Relaxed structures: Cu3Al

The amount of Bi in Cu3Al was varied, by putting it in place of one Al atom in cells of 64, 32 and 16 atoms. In each cell the atoms and the lattice relaxed.

Cu3Al (Fm-3m), relaxed in PBEsol+D3(BJ) (GPAW):
{"group": "Fm-3m", "cell": {"a": 5.704}, "sites": [["Al", "4b", 0, 0, 0.5], ["Cu", "4a", 0, 0, 0], ["Cu", "8c", 0.25, 0.25, 0.25]]}

Cu3Al (Fm-3m), relaxed in OFR2 (VASP):
{"group": "Fm-3m", "cell": {"a": 5.765}, "sites": [["Al", "4b", 0, 0, 0.5], ["Cu", "4a", 0, 0, 0], ["Cu", "8c", 0.25, 0.25, 0.25]]}

Bi substituting for Al in Cu3Al (Fm-3m), 6.25% Bi, relaxed in r2SCAN (our DFT code):
{"group": "Im-3m", "cell": {"a": 11.635}, "sites": [["Al", "6b", 0, 0, 0.5], ["Al", "24h", 0, 0.2519, 0.2519], ["Bi", "2a", 0, 0, 0], ["Cu", "8c", 0.25, 0.25, 0.25], ["Cu", "12d", 0, 0.25, 0.5], ["Cu", "12e", 0, 0, 0.2543], ["Cu", "16f", 0.1318, 0.1318, 0.1318], ["Cu", "48k", 0.1249, 0.1249, 0.3749]]}

Bi substituting for Al in Cu3Al (Fm-3m), 6.25% Bi, relaxed in PBEsol (our DFT code):
{"group": "Im-3m", "cell": {"a": 11.604}, "sites": [["Al", "6b", 0, 0, 0.5], ["Al", "24h", 0, 0.2519, 0.2519], ["Bi", "2a", 0, 0, 0], ["Cu", "8c", 0.25, 0.25, 0.25], ["Cu", "12d", 0, 0.25, 0.5], ["Cu", "12e", 0, 0, 0.2537], ["Cu", "16f", 0.1318, 0.1318, 0.1318], ["Cu", "48k", 0.1248, 0.1248, 0.3748]]}

Bi substituting for Al in Cu3Al (Fm-3m), 6.25% Bi, relaxed in r2SCAN+SOC (our DFT code):
{"group": "Im-3m", "cell": {"a": 11.634}, "sites": [["Al", "6b", 0, 0, 0.5], ["Al", "24h", 0, 0.2519, 0.2519], ["Bi", "2a", 0, 0, 0], ["Cu", "8c", 0.25, 0.25, 0.25], ["Cu", "12d", 0, 0.25, 0.5], ["Cu", "12e", 0, 0, 0.2546], ["Cu", "16f", 0.1317, 0.1317, 0.1317], ["Cu", "48k", 0.1249, 0.1249, 0.3749]]}

Bi substituting for Al in Cu3Al (Fm-3m), 12.5% Bi, relaxed in r2SCAN (our DFT code):
{"group": "Fm-3m", "cell": {"a": 11.706}, "sites": [["Al", "4a", 0, 0, 0], ["Al", "24d", 0, 0.25, 0.25], ["Bi", "4b", 0, 0, 0.5], ["Cu", "8c", 0.25, 0.25, 0.25], ["Cu", "24e", 0, 0, 0.2447], ["Cu", "32f", 0.1257, 0.1257, 0.1257], ["Cu", "32f", 0.1314, 0.1314, 0.3686]]}

Bi substituting for Al in Cu3Al (Fm-3m), 12.5% Bi, relaxed in PBEsol (our DFT code):
{"group": "Fm-3m", "cell": {"a": 11.673}, "sites": [["Al", "4a", 0, 0, 0], ["Al", "24d", 0, 0.25, 0.25], ["Bi", "4b", 0, 0, 0.5], ["Cu", "8c", 0.25, 0.25, 0.25], ["Cu", "24e", 0, 0, 0.2452], ["Cu", "32f", 0.1257, 0.1257, 0.1257], ["Cu", "32f", 0.1314, 0.1314, 0.3686]]}

Bi substituting for Al in Cu3Al (Fm-3m), 12.5% Bi, relaxed in r2SCAN+SOC (our DFT code):
{"group": "Fm-3m", "cell": {"a": 11.706}, "sites": [["Al", "4a", 0, 0, 0], ["Al", "24d", 0, 0.25, 0.25], ["Bi", "4b", 0, 0, 0.5], ["Cu", "8c", 0.25, 0.25, 0.25], ["Cu", "24e", 0, 0, 0.2444], ["Cu", "32f", 0.1257, 0.1257, 0.1257], ["Cu", "32f", 0.1313, 0.1313, 0.3687]]}

Bi substituting for Al in Cu3Al (Fm-3m), 25% Bi, relaxed in r2SCAN (our DFT code):
{"group": "R3", "cell": {"a": 8.401, "c": 10.212}, "sites": [["Al", "9b", 0.1496, 0.812, 0.83], ["Bi", "3a", 0, 0, 0.5059], ["Cu", "3a", 0, 0, 0.0084], ["Cu", "3a", 0, 0, 0.2435], ["Cu", "3a", 0, 0, 0.7706], ["Cu", "9b", 0.0128, 0.4865, 0.744], ["Cu", "9b", 0.1489, 0.8138, 0.3316], ["Cu", "9b", 0.159, 0.3567, 0.5824]]}

Bi substituting for Al in Cu3Al (Fm-3m), 25% Bi, relaxed in PBEsol (our DFT code):
{"group": "R3", "cell": {"a": 8.379, "c": 10.171}, "sites": [["Al", "9b", 0.1473, 0.8064, 0.8279], ["Bi", "3a", 0, 0, 0.5109], ["Cu", "3a", 0, 0, 0.0145], ["Cu", "3a", 0, 0, 0.2496], ["Cu", "3a", 0, 0, 0.7755], ["Cu", "9b", 0.0084, 0.4802, 0.7422], ["Cu", "9b", 0.1464, 0.8101, 0.3307], ["Cu", "9b", 0.1568, 0.3598, 0.5798]]}

Bi substituting for Al in Cu3Al (Fm-3m), 25% Bi, relaxed in PBEsol+D3(BJ) (GPAW):
{"group": "R3", "cell": {"a": 8.267, "c": 10.052}, "sites": [["Al", "9b", 0.1489, 0.81, 0.8292], ["Bi", "3a", 0, 0, 0.508], ["Cu", "3a", 0, 0, 0.0107], ["Cu", "3a", 0, 0, 0.2471], ["Cu", "3a", 0, 0, 0.7714], ["Cu", "9b", 0.0094, 0.4837, 0.7433], ["Cu", "9b", 0.1489, 0.8127, 0.3311], ["Cu", "9b", 0.1576, 0.3562, 0.5814]]}

Bi substituting for Al in Cu3Al (Fm-3m), 25% Bi, relaxed in OFR2 (VASP):
{"group": "R3", "cell": {"a": 8.373, "c": 10.159}, "sites": [["Al", "9b", 0.1473, 0.8075, 0.8286], ["Bi", "3a", 0, 0, 0.5092], ["Cu", "3a", 0, 0, 0.0127], ["Cu", "3a", 0, 0, 0.2477], ["Cu", "3a", 0, 0, 0.774], ["Cu", "9b", 0.0098, 0.4812, 0.743], ["Cu", "9b", 0.1459, 0.81, 0.3309], ["Cu", "9b", 0.1566, 0.3588, 0.5803]]}

Bi substituting for Al in Cu3Al (Fm-3m), 25% Bi, relaxed in r2SCAN+SOC (our DFT code):
{"group": "R3", "cell": {"a": 8.4, "c": 10.217}, "sites": [["Al", "9b", 0.1497, 0.8117, 0.8297], ["Bi", "3a", 0, 0, 0.5066], ["Cu", "3a", 0, 0, 0.0093], ["Cu", "3a", 0, 0, 0.2444], ["Cu", "3a", 0, 0, 0.7714], ["Cu", "9b", 0.0121, 0.486, 0.7436], ["Cu", "9b", 0.1489, 0.8134, 0.3314], ["Cu", "9b", 0.1591, 0.3571, 0.5821]]}
